Computed properties of ZrTaSi2 (Amm2)

ZrTaSi2 was modelled from TiTaSi2 (Pmm2; itself made from TiSi by substitution) by replacing Ti by Zr.

How was it computed?
PBE: plane-wave DFT (VASP), gave the structure
PET-OMAD-S: machine-learned potential, relaxed for itself

Computing times, on virtual CPUs of a shared server
Method | k-points | One run
PBE (VASP) | 4×13×13 | 1.8 min on 1 CPU
PET-OMAD-S | n/a | under 1 s on 1 CPU
One run is the wall time to compute the 4-atom cell from scratch, at fixed geometry with those k-points, plus any analysis of its bands, orbitals and charges, which differs between methods.

The cell's proportions changed by 36% as it relaxed. A machine-learned potential finds that this structure, once disturbed, distorts and gains at least 298 meV per atom. The density of states is a broadened average over interpolated bands, and can be 20% or more from the value at the Fermi level itself. The Fermi velocity is from interpolated bands, which at times puts it 10 to 20% too low.

Where are the atoms?
{"space_group": "Amm2 (No. 38)", "abc_angstrom": [7.634, 3.733, 4.752], "angles": [90, 90, 90], "sites": [["Si", "4c", 0.2594, 0, 0.5403], ["Zr", "2a", 0, 0, 0.0538], ["Ta", "2b", 0.5, 0, 0.0687]]}

What does the calculation predict?
Property | PBE | PET-OMAD-S
Formation energy (eV/atom) | −0.379 | −0.455
Volume per atom (Å³) | 16.93 | 16.51
Density of states at E_F (states/eV per atom) | 0.46 | n/a
Mean Fermi velocity (10⁵ m/s) | 4.9 | n/a

It has no band gap in PBE, and the states at the Fermi level are mainly Zr d and Ta d.

What is known of its stability?
At 0 K, PET-OMAD-S finds almost no stiffness against one strain.